Relaxed structures: Lu2AgTl

Hydrostatic pressure was applied to Lu2AgTl. The atoms and the lattice relaxed at each pressure.

Lu2AgTl (Fm-3m), relaxed in PBEsol (GPAW):
{"group": "Fm-3m", "cell": {"a": 7.174}, "sites": [["Ag", "4b", 0, 0, 0.5], ["Lu", "8c", 0.25, 0.25, 0.25], ["Tl", "4a", 0, 0, 0]]}

Lu2AgTl (Fm-3m), relaxed in optB88-vdW (VASP):
{"group": "Fm-3m", "cell": {"a": 7.263}, "sites": [["Ag", "4b", 0, 0, 0.5], ["Lu", "8c", 0.25, 0.25, 0.25], ["Tl", "4a", 0, 0, 0]]}

Lu2AgTl (Fm-3m), relaxed in r2SCAN (VASP):
{"group": "Fm-3m", "cell": {"a": 7.251}, "sites": [["Ag", "4b", 0, 0, 0.5], ["Lu", "8c", 0.25, 0.25, 0.25], ["Tl", "4a", 0, 0, 0]]}

Lu2AgTl (Fm-3m), relaxed in rev-vdW-DF2 (CP2K):
{"group": "Fm-3m", "cell": {"a": 7.254}, "sites": [["Ag", "4b", 0, 0, 0.5], ["Lu", "8c", 0.25, 0.25, 0.25], ["Tl", "4a", 0, 0, 0]]}

Lu2AgTl (Fm-3m), at 1.5 GPa, relaxed in PBEsol (GPAW):
{"group": "Fm-3m", "cell": {"a": 7.13}, "sites": [["Ag", "4b", 0, 0, 0.5], ["Lu", "8c", 0.25, 0.25, 0.25], ["Tl", "4a", 0, 0, 0]]}

Lu2AgTl (Fm-3m), at 1.5 GPa, relaxed in optB88-vdW (VASP):
{"group": "Fm-3m", "cell": {"a": 7.215}, "sites": [["Ag", "4b", 0, 0, 0.5], ["Lu", "8c", 0.25, 0.25, 0.25], ["Tl", "4a", 0, 0, 0]]}

Lu2AgTl (Fm-3m), at 1.5 GPa, relaxed in r2SCAN (VASP):
{"group": "Fm-3m", "cell": {"a": 7.204}, "sites": [["Ag", "4b", 0, 0, 0.5], ["Lu", "8c", 0.25, 0.25, 0.25], ["Tl", "4a", 0, 0, 0]]}

Lu2AgTl (Fm-3m), at 3 GPa, relaxed in PBEsol (GPAW):
{"group": "Fm-3m", "cell": {"a": 7.091}, "sites": [["Ag", "4b", 0, 0, 0.5], ["Lu", "8c", 0.25, 0.25, 0.25], ["Tl", "4a", 0, 0, 0]]}

Lu2AgTl (Fm-3m), at 3 GPa, relaxed in optB88-vdW (VASP):
{"group": "Fm-3m", "cell": {"a": 7.172}, "sites": [["Ag", "4b", 0, 0, 0.5], ["Lu", "8c", 0.25, 0.25, 0.25], ["Tl", "4a", 0, 0, 0]]}

Lu2AgTl (Fm-3m), at 3 GPa, relaxed in r2SCAN (VASP):
{"group": "Fm-3m", "cell": {"a": 7.161}, "sites": [["Ag", "4b", 0, 0, 0.5], ["Lu", "8c", 0.25, 0.25, 0.25], ["Tl", "4a", 0, 0, 0]]}

Lu2AgTl (Fm-3m), at 4.5 GPa, relaxed in PBEsol (GPAW):
{"group": "Fm-3m", "cell": {"a": 7.053}, "sites": [["Ag", "4b", 0, 0, 0.5], ["Lu", "8c", 0.25, 0.25, 0.25], ["Tl", "4a", 0, 0, 0]]}

Lu2AgTl (Fm-3m), at 4.5 GPa, relaxed in optB88-vdW (VASP):
{"group": "Fm-3m", "cell": {"a": 7.131}, "sites": [["Ag", "4b", 0, 0, 0.5], ["Lu", "8c", 0.25, 0.25, 0.25], ["Tl", "4a", 0, 0, 0]]}

Lu2AgTl (Fm-3m), at 4.5 GPa, relaxed in r2SCAN (VASP):
{"group": "Fm-3m", "cell": {"a": 7.123}, "sites": [["Ag", "4b", 0, 0, 0.5], ["Lu", "8c", 0.25, 0.25, 0.25], ["Tl", "4a", 0, 0, 0]]}

Lu2AgTl (Fm-3m), at 6 GPa, relaxed in PBEsol (GPAW):
{"group": "Fm-3m", "cell": {"a": 7.018}, "sites": [["Ag", "4b", 0, 0, 0.5], ["Lu", "8c", 0.25, 0.25, 0.25], ["Tl", "4a", 0, 0, 0]]}

Lu2AgTl (Fm-3m), at 6 GPa, relaxed in optB88-vdW (VASP):
{"group": "Fm-3m", "cell": {"a": 7.094}, "sites": [["Ag", "4b", 0, 0, 0.5], ["Lu", "8c", 0.25, 0.25, 0.25], ["Tl", "4a", 0, 0, 0]]}

Lu2AgTl (Fm-3m), at 6 GPa, relaxed in r2SCAN (VASP):
{"group": "Fm-3m", "cell": {"a": 7.087}, "sites": [["Ag", "4b", 0, 0, 0.5], ["Lu", "8c", 0.25, 0.25, 0.25], ["Tl", "4a", 0, 0, 0]]}

Lu2AgTl (Fm-3m), at 6 GPa, relaxed in rev-vdW-DF2 (CP2K):
{"group": "Fm-3m", "cell": {"a": 7.076}, "sites": [["Ag", "4b", 0, 0, 0.5], ["Lu", "8c", 0.25, 0.25, 0.25], ["Tl", "4a", 0, 0, 0]]}
